Relaxed structures: V2S5

Hydrostatic pressure was applied to V2S5. The atoms and the lattice relaxed at each pressure.

V2S5 (Cmmm), at 0.5 GPa, spin-polarized, relaxed in PBE (VASP):
{"group": "Cmmm", "cell": {"a": 4.607, "b": 14.718, "c": 4.505}, "sites": [["S", "2a", 0, 0, 0], ["S", "4i", 0, 0.3143, 0], ["S", "4j", 0, 0.1524, 0.5], ["V", "4i", 0, 0.1498, 0]]}

V2S5 (Cmmm), at 1 GPa, spin-polarized, relaxed in PBE (VASP):
{"group": "Cmmm", "cell": {"a": 4.597, "b": 14.677, "c": 4.497}, "sites": [["S", "2a", 0, 0, 0], ["S", "4i", 0, 0.3147, 0], ["S", "4j", 0, 0.1527, 0.5], ["V", "4i", 0, 0.1499, 0]]}

V2S5 (Cmmm), at 1.5 GPa, spin-polarized, relaxed in PBE (VASP):
{"group": "Cmmm", "cell": {"a": 4.589, "b": 14.631, "c": 4.49}, "sites": [["S", "2a", 0, 0, 0], ["S", "4i", 0, 0.3152, 0], ["S", "4j", 0, 0.153, 0.5], ["V", "4i", 0, 0.1501, 0]]}
